Relaxed structures: ZrNbC2

The amount of Sc in ZrNbC2 was varied, by putting it in place of one Zr atom in cells of 28 and 16 atoms. In each cell the atoms and the lattice relaxed.

Sc substituting for Zr in ZrNbC2 (R-3m), 14.3% Sc, relaxed in r2SCAN (VASP):
{"group": "R-3", "cell": {"a": 8.557, "c": 15.945}, "sites": [["C", "6c", 0, 0, 0.2461], ["C", "18f", 0.0473, 0.238, 0.4205], ["C", "18f", 0.0475, 0.2377, 0.9125], ["Nb", "3b", 0, 0, 0.5], ["Nb", "18f", 0.0487, 0.2367, 0.1658], ["Sc", "3a", 0, 0, 0], ["Zr", "18f", 0.0483, 0.2392, 0.6669]]}

Sc substituting for Zr in ZrNbC2 (R-3m), 14.3% Sc, relaxed in PBE (GPAW):
{"group": "R-3", "cell": {"a": 8.545, "c": 15.917}, "sites": [["C", "6c", 0, 0, 0.2462], ["C", "18f", 0.0474, 0.2381, 0.4205], ["C", "18f", 0.0476, 0.2376, 0.9126], ["Nb", "3b", 0, 0, 0.5], ["Nb", "18f", 0.0484, 0.2368, 0.1659], ["Sc", "3a", 0, 0, 0], ["Zr", "18f", 0.0483, 0.2392, 0.6669]]}

Sc substituting for Zr in ZrNbC2 (R-3m), 25% Sc, relaxed in r2SCAN (VASP):
{"group": "R-3m", "cell": {"a": 6.461, "c": 15.94}, "sites": [["C", "6c", 0, 0, 0.2462], ["C", "18h", 0.0003, 0.5002, 0.2458], ["Nb", "3b", 0, 0, 0.5], ["Nb", "9d", 0, 0.5, 0.5], ["Sc", "3a", 0, 0, 0], ["Zr", "9e", 0, 0.5, 0]]}

Sc substituting for Zr in ZrNbC2 (R-3m), 25% Sc, relaxed in PBE (GPAW):
{"group": "R-3m", "cell": {"a": 6.451, "c": 15.915}, "sites": [["C", "6c", 0, 0, 0.2463], ["C", "18h", 0, 0.5, 0.2459], ["Nb", "3b", 0, 0, 0.5], ["Nb", "9d", 0, 0.5, 0.5], ["Sc", "3a", 0, 0, 0], ["Zr", "9e", 0, 0.5, 0]]}
